Trigonal InAu2Sb from first principles

The starting structure is a calculated one from the Alexandria database (agm003170859).

How was it computed?
Structure relaxed by r2SCAN in our DFT code. Also run on that structure: the hybrid HSE06 (our DFT code). Relaxed separately: PBEsol (our DFT code) and the machine-learned potential PET-MAD-S 1.6.

Computing times, on virtual CPUs of a shared AMD EPYC server
Method | k-points | One run
r2SCAN (our DFT code) | 11×11×11 | 63 s on 1 CPU
r2SCAN (VASP) | 11×11×11 | not given
PBEsol (our DFT code) | 11×11×11 | 38 s on 1 CPU
r2SCAN+SOC (our DFT code) | 11×11×11 | 81 s on 2 CPUs
r2SCAN-L (VASP) | 11×11×11 | not given
HSE06 (our DFT code) | 10×10×10 | 1.8 min on 8 CPUs
HSE12s (our DFT code) | 10×10×10 | 83 s on 8 CPUs
PET-MAD-S 1.6 | n/a | under 1 s on 1 CPU
One run is the wall time to compute the 4-atom cell from scratch, at fixed geometry with those k-points, plus any analysis of its bands, orbitals and charges, which differs between methods.

The Fermi velocity is from interpolated bands, which at times puts it 10 to 20% too low. HSE06 tends to make a metal's bands too wide and its moments too large, so a GGA is often nearer to measurement. The density of states is a broadened average over interpolated bands, and can be 20% or more from the value at the Fermi level itself.

What does the calculation predict?
Property | r2SCAN | HSE06 | PBEsol | PET-MAD-S 1.6
Formation energy (eV/atom) | −0.098 | n/a | −0.077 | −0.074
Volume per atom (Å³) | 22.87 | n/a | 22.25 | 22.81
Bulk modulus (GPa) | n/a | n/a | 86 | 80
Density of states at E_F (states/eV per atom) | 0.43 | 0.39 | 0.44 | n/a
Highest phonon at Γ (cm⁻¹) | n/a | n/a | 125 | 117
Mean Fermi velocity (10⁵ m/s) | 11.1 | 12.3 | 11.1 | n/a

It has no band gap in r2SCAN. It has none in HSE06 or HSE12s either.

What is known of its stability?
At 0 K, PBEsol finds no imaginary vibration at the zone centre.

Where are the atoms?
The crystal is trigonal (R-3m). Its primitive cell in POSCAR format:
InAu2Sb
1.0
-2.0917 3.623 0
2.0917 3.623 0
-2.0917 -1.2077 -6.0349
In Sb Au
1 1 2
Direct
0 0 0
0.5 0 0.5
0.2503 0.4994 0.2491
0.7497 0.5006 0.7509